Cubic Mn3Sb4O6F6 from first principles

The starting structure is that of Zn3Sb4O6F6 (I-43m), with Zn replaced by Mn.

VASP relaxed the atoms and the lattice in PBE+U, with PBE PAW potentials (O, F, Mn_pv, Sb), a 520 eV cutoff, Gaussian smearing of 0.05 eV, U = 3.9 eV on Mn d and 4×4×4 k-points along the computed cell's own vectors. r2SCAN was run once at that geometry, with no U, from the same starting spins. The spins are collinear and spin–orbit coupling is left out, so no moment has an orbital part. An atom's moment is the part within a sphere round it, so the atoms' moments needn't add up to the cell's. In a test, such moments on V to Ni lay typically 0.2 to 0.4 μB from measured ordered moments. In a test, a search of spin orders like the one below ended with antiparallel spins for three in four known antiferromagnets, and with parallel ones for seven in eight ferromagnets.

Computing times, on virtual CPUs of a shared server
Method | k-points | Work | Runs | Total CPU time
PBE+U (VASP) | 4×4×4 | 1 cell of 19 atoms, relaxed | 5 | 67 min
r2SCAN (VASP) | 4×4×4 | 1 cell of 19 atoms, fixed geometry | 1 | 50 min
A total includes any relaxation, mostly from another method's geometry, and further runs for band edges, spin states, other properties or references, whose cells and meshes can differ.

A machine-learned potential finds that the relaxed structure, once disturbed, distorts and gains about 9 meV per atom or more. The PBE+U formation energy is against the pure elements, each relaxed by the same method but with no U on Mn. It includes the fitted corrections of Wang et al. (2021) that the Materials Project uses: −0.687 eV for each O, −0.462 eV for each F and −1.668 eV for each Mn. In a test on known compounds, such values lay typically 0.05 eV per atom from measured enthalpies, and over 0.18 in one case of ten. It doesn't show whether the crystal is stable against other compounds.

The crystal is cubic (I-43m). Its 19-atom cell in POSCAR format:
Mn3Sb4O6F6
1.0
-4.2751 4.2751 4.2751
4.2751 -4.2751 4.2751
4.2751 4.2751 -4.2751
O F Mn Sb
6 6 3 4
Direct
0 0.7562 0.7562
0.2438 0 0.2438
0 0.2438 0.2438
0.7562 0 0.7562
0.2438 0.2438 0
0.7562 0.7562 0
0.25 0.75 0.5
0.75 0.25 0.5
0.5 0.25 0.75
0.5 0.75 0.25
0.75 0.5 0.25
0.25 0.5 0.75
0 0.5 0.5
0.5 0 0.5
0.5 0.5 0
0.3076 0 0
0 0 0.3076
0 0.3076 0
0.6924 0.6924 0.6924

Spin moments in μB, in the same order of atoms:
PBE+U: 0.01 0.01 0.01 0.01 0.00 0.00 0.04 0.04 0.00 0.00 0.00 0.00 4.66 4.66 −4.64 0.00 0.00 0.00 0.00
r2SCAN: 0.02 0.02 0.02 0.02 −0.01 −0.01 0.06 0.06 0.00 0.00 0.00 0.00 4.59 4.59 −4.57 0.00 0.00 0.00 0.00

Property | Method and value
Net spin moment of the 19-atom cell | PBE+U gives 5.00 μB, r2SCAN gives 5.00 μB
Formation energy | PBE+U gives −2.318 eV/atom
Volume | PBE+U gives 16.45 Å³ per atom

In PBE+U the state given has antiparallel spins that don't cancel, and a gap at the computed k-points. Its spins started with sizes of 5 μB on Mn. The crystal was first relaxed from a start with parallel spins, and one other pattern of signs was then tried at that geometry. That lay 11 meV per atom of Mn below the first state, so it was relaxed in its turn and is the one given. The first had parallel spins, with a net moment of 15.00 μB for this cell. An order that wasn't tried may lie lower. The relaxation kept the symmetry of the atoms and their starting spins. Any distortions of under 0.02 Å were then averaged out.